Relaxed structures: AmOBr

One point defect at a time was put into AmOBr: Am vacancy; Kr interstitial; Cu interstitial. The perfect cell has 24 atoms. In each cell the atoms and the lattice relaxed.

AmOBr (P4/nmm), spin-polarized, relaxed in PBEsol:
{"group": "P4/nmm", "origin": 2, "cell": {"a": 3.891, "c": 8.087}, "sites": [["Am", "2c", 0.25, 0.25, 0.8512], ["Br", "2c", 0.25, 0.25, 0.3421], ["O", "2a", 0.25, 0.75, 0]]}

AmOBr (P4/nmm), spin-polarized, relaxed in r2SCAN:
{"group": "P4/nmm", "origin": 2, "cell": {"a": 3.937, "c": 8.488}, "sites": [["Am", "2c", 0.25, 0.25, 0.8555], ["Br", "2c", 0.25, 0.25, 0.3349], ["O", "2a", 0.25, 0.75, 0]]}

A neutral Am vacancy in AmOBr (P4/nmm), 24-atom cell, spin-polarized, relaxed in PBEsol:
{"group": "I4mm", "cell": {"a": 7.744, "c": 15.688}, "sites": [["Am", "2a", 0, 0, 0.8333], ["Am", "4b", 0, 0.5, 0.3267], ["Am", "8c", 0.2462, 0.2462, 0.179], ["Br", "2a", 0, 0, 0.0786], ["Br", "2a", 0, 0, 0.5805], ["Br", "4b", 0, 0.5, 0.0733], ["Br", "8c", 0.2451, 0.2451, 0.9208], ["O", "8d", 0, 0.2459, 0.7526], ["O", "8d", 0, 0.2697, 0.2434]]}

A neutral Am vacancy in AmOBr (P4/nmm), 24-atom cell, spin-polarized, relaxed in r2SCAN:
{"group": "I4mm", "cell": {"a": 7.803, "c": 16.815}, "sites": [["Am", "2a", 0, 0, 0.8291], ["Am", "4b", 0, 0.5, 0.3254], ["Am", "8c", 0.2462, 0.2462, 0.1823], ["Br", "2a", 0, 0, 0.0846], ["Br", "2a", 0, 0, 0.5862], ["Br", "4b", 0, 0.5, 0.0807], ["Br", "8c", 0.2451, 0.2451, 0.9148], ["O", "8d", 0, 0.2458, 0.7528], ["O", "8d", 0, 0.2767, 0.241]]}

A neutral Cu interstitial in AmOBr (P4/nmm), 24-atom cell, spin-polarized, relaxed in PBEsol:
{"group": "I-4m2", "cell": {"a": 7.833, "c": 16.865}, "sites": [["Am", "8i", 0, 0.2455, 0.428], ["Am", "8i", 0, 0.2554, 0.9316], ["Br", "8i", 0, 0.2461, 0.1693], ["Br", "8i", 0, 0.2516, 0.6653], ["Cu", "2c", 0, 0.5, 0.25], ["O", "2a", 0, 0, 0], ["O", "2b", 0, 0, 0.5], ["O", "4f", 0, 0.5, 0.0045], ["O", "8g", 0.2488, 0.2488, 0.5]]}

A neutral Cu interstitial in AmOBr (P4/nmm), 24-atom cell, spin-polarized, relaxed in r2SCAN:
{"group": "I-4m2", "cell": {"a": 7.925, "c": 17.42}, "sites": [["Am", "8i", 0, 0.2462, 0.4295], ["Am", "8i", 0, 0.2545, 0.9318], ["Br", "8i", 0, 0.2496, 0.1685], ["Br", "8i", 0, 0.2507, 0.664], ["Cu", "2c", 0, 0.5, 0.25], ["O", "2a", 0, 0, 0], ["O", "2b", 0, 0, 0.5], ["O", "4f", 0, 0.5, 0.0032], ["O", "8g", 0.2497, 0.2497, 0.5]]}
